Relaxed structures: TiNbWAl5

In TiNbWAl5, one Al atom in 20 (next to 6 Al, 2 Nb, 2 Ti and 2 W) was replaced by Zn, Ga or Ge. All runs used one cell of 32 atoms, in which the atoms and the lattice relaxed.

TiNbWAl5 (P4/mmm), relaxed in r2SCAN+SOC:
{"group": "P4/mmm", "cell": {"a": 3.919, "c": 8.229}, "sites": [["Al", "1a", 0, 0, 0], ["Al", "4i", 0, 0.5, 0.2508], ["Nb", "1b", 0, 0, 0.5], ["Ti", "1c", 0.5, 0.5, 0], ["W", "1d", 0.5, 0.5, 0.5]]}

Zn substituting for Al (next to 6 Al, 2 Nb, 2 Ti and 2 W) in TiNbWAl5 (P4/mmm), 1 in 20, relaxed in r2SCAN:
32
Lattice="0 7.8105 0 -7.8329 0 0 3.9165 3.9053 8.2375" pbc="T T T"
Al -3.916 0.003 0
Al 0 0.011 0.018
Al -3.916 3.903 0
Al 0 3.894 0.018
Ti -5.876 5.858 0.007
Ti -1.957 5.858 0.007
Zn 0 1.953 2.044
Al -3.916 1.953 2.067
Al -5.888 3.893 2.066
Al -1.945 3.893 2.066
Al -3.916 5.858 2.07
Al 0 5.858 2.067
Al -5.888 7.822 2.066
Al -1.945 7.822 2.066
W -1.938 1.953 4.114
W 1.938 1.953 4.114
Nb -3.916 3.891 4.117
Nb 0 3.919 4.12
W -5.864 5.858 4.118
W -1.969 5.858 4.118
Nb -3.916 7.825 4.117
Nb 0 7.796 4.12
Al -1.957 3.906 6.169
Al 1.957 3.906 6.169
Al -3.916 5.858 6.172
Al 0 5.858 6.169
Al -1.957 7.81 6.169
Al 1.957 7.81 6.169
Al -3.916 9.763 6.172
Al 0 9.763 6.167
Ti -1.954 5.858 8.233
Ti 1.954 5.858 8.233

Zn substituting for Al (next to 6 Al, 2 Nb, 2 Ti and 2 W) in TiNbWAl5 (P4/mmm), 1 in 20, relaxed in PBEsol:
32
Lattice="0 7.7788 0 -7.7959 0 0 3.8979 3.8894 8.2323" pbc="T T T"
Al -3.898 0.002 0
Al 0 0.013 0.019
Al -3.898 3.888 0
Al 0 3.876 0.019
Ti -5.849 5.834 0.009
Ti -1.947 5.834 0.009
Zn 0 1.945 2.05
Al -3.898 1.945 2.069
Al -5.862 3.875 2.069
Al -1.934 3.875 2.069
Al -3.898 5.834 2.075
Al 0 5.834 2.071
Al -5.862 7.793 2.069
Al -1.934 7.793 2.069
W -1.927 1.945 4.109
W 1.927 1.945 4.109
Nb -3.898 3.874 4.115
Nb 0 3.903 4.117
W -5.837 5.834 4.116
W -1.959 5.834 4.116
Nb -3.898 7.795 4.115
Nb 0 7.766 4.117
Al -1.948 3.889 6.161
Al 1.948 3.889 6.161
Al -3.898 5.834 6.162
Al 0 5.834 6.16
Al -1.948 7.779 6.161
Al 1.948 7.779 6.161
Al -3.898 9.724 6.163
Al 0 9.724 6.16
Ti -1.944 5.834 8.227
Ti 1.944 5.834 8.227

Zn substituting for Al (next to 6 Al, 2 Nb, 2 Ti and 2 W) in TiNbWAl5 (P4/mmm), 1 in 20, relaxed in r2SCAN+SOC:
32
Lattice="0 7.8181 0 -7.8312 0 0 3.9156 3.9091 8.2334" pbc="T T T"
Al -3.916 0.002 0
Al 0 0.012 0.018
Al -3.916 3.907 0
Al 0 3.897 0.018
Ti -5.876 5.864 0.006
Ti -1.956 5.864 0.006
Zn 0 1.955 2.044
Al -3.916 1.955 2.067
Al -5.886 3.897 2.067
Al -1.945 3.897 2.067
Al -3.916 5.864 2.07
Al 0 5.864 2.066
Al -5.886 7.83 2.067
Al -1.945 7.83 2.067
W -1.942 1.955 4.111
W 1.942 1.955 4.111
Nb -3.916 3.899 4.115
Nb 0 3.919 4.118
W -5.867 5.864 4.116
W -1.964 5.864 4.116
Nb -3.916 7.828 4.115
Nb 0 7.808 4.118
Al -1.957 3.91 6.165
Al 1.957 3.91 6.165
Al -3.916 5.864 6.168
Al 0 5.864 6.165
Al -1.957 7.817 6.165
Al 1.957 7.817 6.165
Al -3.916 9.773 6.167
Al 0 9.773 6.164
Ti -1.953 5.864 8.23
Ti 1.953 5.864 8.23

Ga substituting for Al (next to 6 Al, 2 Nb, 2 Ti and 2 W) in TiNbWAl5 (P4/mmm), 1 in 20, relaxed in r2SCAN:
32
Lattice="0 7.8236 0 -7.8422 0 0 3.9211 3.9118 8.2264" pbc="T T T"
Ti -5.894 1.956 0.012
Ti -1.948 1.956 0.012
Ti -5.875 5.868 0.006
Ti -1.967 5.868 0.006
Al -3.921 1.956 2.062
Ga 0 1.956 2.053
Al -5.878 3.92 2.062
Al -1.964 3.92 2.062
Al -3.921 5.868 2.068
Al 0 5.868 2.062
Al -5.878 7.815 2.062
Al -1.964 7.815 2.062
W -1.937 1.956 4.102
W 1.937 1.956 4.102
Nb -3.921 3.89 4.117
Nb 0 3.933 4.113
W -5.863 5.868 4.119
W -1.979 5.868 4.119
Nb -3.921 7.845 4.117
Nb 0 7.802 4.113
Al -1.956 3.91 6.163
Al 1.956 3.91 6.163
Al -3.921 5.868 6.168
Al 0 5.868 6.167
Al -1.956 7.826 6.163
Al 1.956 7.826 6.163
Al -3.921 9.78 6.16
Al 0 9.78 6.163
Al 0 3.92 8.224
Al -3.921 7.837 8.216
Al 0 7.816 8.224
Al -3.921 11.722 8.216

Ga substituting for Al (next to 6 Al, 2 Nb, 2 Ti and 2 W) in TiNbWAl5 (P4/mmm), 1 in 20, relaxed in PBEsol:
32
Lattice="0 7.7929 0 -7.8072 0 0 3.9036 3.8965 8.2244" pbc="T T T"
Ti -5.865 1.948 0.013
Ti -1.942 1.948 0.013
Ti -5.852 5.845 0.007
Ti -1.955 5.845 0.007
Al -3.904 1.948 2.067
Ga 0 1.948 2.062
Al -5.853 3.903 2.067
Al -1.954 3.903 2.067
Al -3.904 5.845 2.074
Al 0 5.845 2.068
Al -5.853 7.786 2.067
Al -1.954 7.786 2.067
W -1.937 1.948 4.098
W 1.937 1.948 4.098
Nb -3.904 3.882 4.116
Nb 0 3.91 4.112
W -5.846 5.845 4.116
W -1.961 5.845 4.116
Nb -3.904 7.807 4.116
Nb 0 7.78 4.112
Al -1.948 3.894 6.155
Al 1.948 3.894 6.155
Al -3.904 5.845 6.16
Al 0 5.845 6.16
Al -1.948 7.795 6.155
Al 1.948 7.795 6.155
Al -3.904 9.741 6.154
Al 0 9.741 6.155
Al 0 3.902 8.222
Al -3.904 7.803 8.217
Al 0 7.788 8.222
Al -3.904 11.679 8.217

Ga substituting for Al (next to 6 Al, 2 Nb, 2 Ti and 2 W) in TiNbWAl5 (P4/mmm), 1 in 20, relaxed in r2SCAN+SOC:
32
Lattice="0 7.8261 0 -7.8401 0 0 3.9201 3.913 8.2287" pbc="T T T"
Ti -5.892 1.957 0.012
Ti -1.948 1.957 0.012
Ti -5.874 5.87 0.006
Ti -1.966 5.87 0.006
Al -3.92 1.957 2.064
Ga 0 1.957 2.055
Al -5.876 3.922 2.064
Al -1.964 3.922 2.064
Al -3.92 5.87 2.07
Al 0 5.87 2.065
Al -5.876 7.818 2.064
Al -1.964 7.818 2.064
W -1.939 1.957 4.103
W 1.939 1.957 4.103
Nb -3.92 3.894 4.118
Nb 0 3.931 4.114
W -5.864 5.87 4.121
W -1.976 5.87 4.121
Nb -3.92 7.845 4.118
Nb 0 7.808 4.114
Al -1.956 3.911 6.163
Al 1.956 3.911 6.163
Al -3.92 5.87 6.169
Al 0 5.87 6.167
Al -1.956 7.828 6.163
Al 1.956 7.828 6.163
Al -3.92 9.783 6.161
Al 0 9.783 6.163
Al 0 3.921 8.226
Al -3.92 7.84 8.219
Al 0 7.818 8.226
Al -3.92 11.726 8.219

Ge substituting for Al (next to 6 Al, 2 Nb, 2 Ti and 2 W) in TiNbWAl5 (P4/mmm), 1 in 20, relaxed in r2SCAN:
32
Lattice="0 7.8463 0 -7.8226 0 0 3.9113 3.9231 8.2266" pbc="T T T"
Ti -5.867 1.962 0.029
Ti -1.956 1.962 0.029
Ti -5.881 5.885 0.008
Ti -1.941 5.885 0.008
Al -3.911 1.962 2.052
Ge 0 1.962 2.069
Al -5.851 3.933 2.063
Al -1.971 3.933 2.063
Al -3.911 5.885 2.071
Al 0 5.885 2.058
Al -5.851 7.836 2.063
Al -1.971 7.836 2.063
W -5.77 1.962 4.115
W -2.053 1.962 4.115
Nb 0 3.845 4.105
Nb -3.911 3.987 4.123
W -1.876 5.885 4.11
W 1.876 5.885 4.11
Nb -3.911 7.783 4.123
Nb 0 7.925 4.105
Al -1.944 3.923 6.16
Al 1.944 3.923 6.16
Al -3.911 5.885 6.171
Al 0 5.885 6.17
Al -1.944 7.846 6.16
Al 1.944 7.846 6.16
Al -3.911 9.808 6.172
Al 0 9.808 6.168
Al -3.911 3.912 8.187
Al -3.911 7.858 8.187
Al 0 7.853 8.222
Al 0 11.763 8.222

Ge substituting for Al (next to 6 Al, 2 Nb, 2 Ti and 2 W) in TiNbWAl5 (P4/mmm), 1 in 20, relaxed in PBEsol:
32
Lattice="0 7.8261 0 -7.768 0 0 3.884 3.9131 8.2348" pbc="T T T"
Ti -5.825 1.957 0.029
Ti -1.943 1.957 0.029
Ti -5.841 5.87 0.006
Ti -1.927 5.87 0.006
Al -3.884 1.957 2.058
Ge 0 1.957 2.083
Al -5.813 3.922 2.073
Al -1.955 3.922 2.073
Al -3.884 5.87 2.078
Al 0 5.87 2.066
Al -5.813 7.818 2.073
Al -1.955 7.818 2.073
Nb 0 3.825 4.108
Nb -3.884 3.986 4.126
W -1.853 5.87 4.115
W 1.853 5.87 4.115
Nb -3.884 7.753 4.126
Nb 0 7.914 4.108
W -5.714 9.783 4.123
W -2.055 9.783 4.123
Al -1.932 3.914 6.158
Al 1.932 3.914 6.158
Al -3.884 5.87 6.172
Al 0 5.87 6.168
Al -1.932 7.825 6.158
Al 1.932 7.825 6.158
Al -3.884 9.783 6.175
Al 0 9.783 6.164
Al -3.884 3.905 8.2
Al -3.884 7.834 8.2
Al 0 7.833 8.229
Al 0 11.732 8.229

Ge substituting for Al (next to 6 Al, 2 Nb, 2 Ti and 2 W) in TiNbWAl5 (P4/mmm), 1 in 20, relaxed in r2SCAN+SOC:
32
Lattice="0 7.8452 0 -7.8245 0 0 3.9123 3.9226 8.2286" pbc="T T T"
Ti -5.869 1.961 0.028
Ti -1.955 1.961 0.028
Ti -5.882 5.884 0.008
Ti -1.943 5.884 0.008
Al -3.912 1.961 2.054
Ge 0 1.961 2.07
Al -5.852 3.934 2.065
Al -1.972 3.934 2.065
Al -3.912 5.884 2.072
Al 0 5.884 2.06
Al -5.852 7.834 2.065
Al -1.972 7.834 2.065
W -5.773 1.961 4.115
W -2.051 1.961 4.115
Nb 0 3.845 4.106
Nb -3.912 3.985 4.124
W -1.877 5.884 4.113
W 1.877 5.884 4.113
Nb -3.912 7.783 4.124
Nb 0 7.922 4.106
Al -1.945 3.923 6.161
Al 1.945 3.923 6.161
Al -3.912 5.884 6.172
Al 0 5.884 6.17
Al -1.945 7.845 6.161
Al 1.945 7.845 6.161
Al -3.912 9.807 6.173
Al 0 9.807 6.169
Al -3.912 3.911 8.188
Al -3.912 7.857 8.188
Al 0 7.851 8.224
Al 0 11.762 8.224
